Relaxed structures: HfZrSe4

A uniaxial stress strained HfZrSe4 along [100]. Positive strain is tensile. Indices refer to the conventional cell of the ordered crystal (P21/m). The atoms and the rest of the lattice relaxed, so that the only stress is the imposed one.

HfZrSe4 (P21/m), -1% uniaxial strain along [100], relaxed in r2SCAN (VASP):
{"group": "P2_1/m", "cell": {"a": 7.273, "b": 3.964, "c": 10.016, "beta": 104.87}, "sites": [["Hf", "2e", 0.2063, 0.75, 0.4319], ["Se", "2e", 0.0784, 0.75, 0.1484], ["Se", "2e", 0.1678, 0.25, 0.6012], ["Se", "2e", 0.3289, 0.75, 0.8941], ["Se", "2e", 0.4225, 0.25, 0.3554], ["Zr", "2e", 0.2959, 0.25, 0.0687]]}

HfZrSe4 (P21/m), -1% uniaxial strain along [100], relaxed in PBE (GPAW):
{"group": "P2_1/m", "cell": {"a": 7.302, "b": 3.965, "c": 10.048, "beta": 104.78}, "sites": [["Hf", "2e", 0.2054, 0.75, 0.4312], ["Se", "2e", 0.0778, 0.75, 0.1472], ["Se", "2e", 0.1694, 0.25, 0.6034], ["Se", "2e", 0.3282, 0.75, 0.8935], ["Se", "2e", 0.4235, 0.25, 0.355], ["Zr", "2e", 0.2971, 0.25, 0.0689]]}

HfZrSe4 (P21/m), -2% uniaxial strain along [100], relaxed in r2SCAN (VASP):
{"group": "P2_1/m", "cell": {"a": 7.2, "b": 3.977, "c": 10.051, "beta": 104.99}, "sites": [["Hf", "2e", 0.207, 0.75, 0.4329], ["Se", "2e", 0.0792, 0.75, 0.1486], ["Se", "2e", 0.1693, 0.25, 0.6021], ["Se", "2e", 0.3272, 0.75, 0.8934], ["Se", "2e", 0.4218, 0.25, 0.3552], ["Zr", "2e", 0.2953, 0.25, 0.0678]]}

HfZrSe4 (P21/m), -2% uniaxial strain along [100], relaxed in PBE (GPAW):
{"group": "P2_1/m", "cell": {"a": 7.228, "b": 3.978, "c": 10.084, "beta": 104.88}, "sites": [["Hf", "2e", 0.2059, 0.75, 0.4322], ["Se", "2e", 0.0786, 0.75, 0.1475], ["Se", "2e", 0.1711, 0.25, 0.6043], ["Se", "2e", 0.3265, 0.75, 0.8928], ["Se", "2e", 0.4225, 0.25, 0.3547], ["Zr", "2e", 0.2965, 0.25, 0.068]]}

HfZrSe4 (P21/m), -3% uniaxial strain along [100], relaxed in r2SCAN (VASP):
{"group": "P2_1/m", "cell": {"a": 7.127, "b": 3.991, "c": 10.089, "beta": 105.08}, "sites": [["Hf", "2e", 0.2076, 0.75, 0.4339], ["Se", "2e", 0.0802, 0.75, 0.1489], ["Se", "2e", 0.1709, 0.25, 0.603], ["Se", "2e", 0.3257, 0.75, 0.8927], ["Se", "2e", 0.4207, 0.25, 0.355], ["Zr", "2e", 0.2946, 0.25, 0.067]]}

HfZrSe4 (P21/m), -3% uniaxial strain along [100], relaxed in PBE (GPAW):
{"group": "P2_1/m", "cell": {"a": 7.155, "b": 3.992, "c": 10.122, "beta": 104.96}, "sites": [["Hf", "2e", 0.2065, 0.75, 0.4332], ["Se", "2e", 0.0797, 0.75, 0.1479], ["Se", "2e", 0.1728, 0.25, 0.6052], ["Se", "2e", 0.3248, 0.75, 0.8921], ["Se", "2e", 0.4214, 0.25, 0.3543], ["Zr", "2e", 0.2958, 0.25, 0.067]]}

HfZrSe4 (P21/m), -3% uniaxial strain along [100], other dimensions held, relaxed in r2SCAN (VASP):
{"group": "P2_1/m", "cell": {"a": 7.126, "b": 3.951, "c": 9.965, "beta": 104.32}, "sites": [["Hf", "2e", 0.2069, 0.75, 0.4329], ["Se", "2e", 0.0781, 0.75, 0.149], ["Se", "2e", 0.1704, 0.25, 0.6044], ["Se", "2e", 0.3261, 0.75, 0.8912], ["Se", "2e", 0.423, 0.25, 0.3547], ["Zr", "2e", 0.2954, 0.25, 0.0677]]}

HfZrSe4 (P21/m), -3% uniaxial strain along [100], other dimensions held, relaxed in PBE (GPAW):
{"group": "P2_1/m", "cell": {"a": 7.155, "b": 3.953, "c": 9.995, "beta": 104.24}, "sites": [["Hf", "2e", 0.2057, 0.75, 0.4323], ["Se", "2e", 0.0775, 0.75, 0.1478], ["Se", "2e", 0.1724, 0.25, 0.6068], ["Se", "2e", 0.3251, 0.75, 0.8903], ["Se", "2e", 0.4238, 0.25, 0.3542], ["Zr", "2e", 0.2967, 0.25, 0.0677]]}
